Relaxed structures: SrMn2As2

In SrMn2As2, every Mn atom was replaced by Mg, Zn or Cd. Each began in the structure of SrMn2As2, and the atoms and the lattice relaxed within its symmetry.

SrMn2As2 (P-3m1), spin-polarized, not the ground state, relaxed in LDA (VASP):
{"group": "P-3m1", "cell": {"a": 3.867, "c": 7.209}, "sites": [["As", "2d", "1/3", "2/3", 0.2853], ["Mn", "2d", "1/3", "2/3", 0.6065], ["Sr", "1a", 0, 0, 0]]}

SrMn2As2 (P-3m1), spin-polarized, not the ground state, relaxed in PBE (SIESTA) (doubtful):
{"group": "P-3m1", "cell": {"a": 4.119, "c": 7.448}, "sites": [["As", "2d", "1/3", "2/3", 0.2762], ["Mn", "2d", "1/3", "2/3", 0.6118], ["Sr", "1a", 0, 0, 0]]}

SrZn2As2 (P-3m1), relaxed in LDA (VASP):
{"group": "P-3m1", "cell": {"a": 4.145, "c": 7.111}, "sites": [["As", "2d", "1/3", "2/3", 0.2702], ["Sr", "1a", 0, 0, 0], ["Zn", "2d", "1/3", "2/3", 0.6301]]}

SrZn2As2 (P-3m1), relaxed in PBE (SIESTA):
{"group": "P-3m1", "cell": {"a": 4.278, "c": 7.295}, "sites": [["As", "2d", "1/3", "2/3", 0.2674], ["Sr", "1a", 0, 0, 0], ["Zn", "2d", "1/3", "2/3", 0.6272]]}

SrCd2As2 (P-3m1), relaxed in LDA (VASP):
{"group": "P-3m1", "cell": {"a": 4.395, "c": 7.257}, "sites": [["As", "2d", "1/3", "2/3", 0.248], ["Cd", "2d", "1/3", "2/3", 0.6323], ["Sr", "1a", 0, 0, 0]]}

SrZn2As2 (P-3m1), held on the lattice of SrMn2As2, relaxed in PBEsol (GPAW):
{"group": "P-3m1", "cell": {"a": 3.949, "c": 7.271}, "sites": [["As", "2d", "1/3", "2/3", 0.2686], ["Sr", "1a", 0, 0, 0], ["Zn", "2d", "1/3", "2/3", 0.6207]]}

SrZn2As2 (P-3m1), held on the lattice of SrMn2As2, relaxed in LDA (VASP):
{"group": "P-3m1", "cell": {"a": 3.867, "c": 7.21}, "sites": [["As", "2d", "1/3", "2/3", 0.2676], ["Sr", "1a", 0, 0, 0], ["Zn", "2d", "1/3", "2/3", 0.6188]]}

SrZn2As2 (P-3m1), held on the lattice of SrMn2As2, relaxed in PBE (SIESTA):
{"group": "P-3m1", "cell": {"a": 4.119, "c": 7.449}, "sites": [["As", "2d", "1/3", "2/3", 0.2677], ["Sr", "1a", 0, 0, 0], ["Zn", "2d", "1/3", "2/3", 0.6215]]}
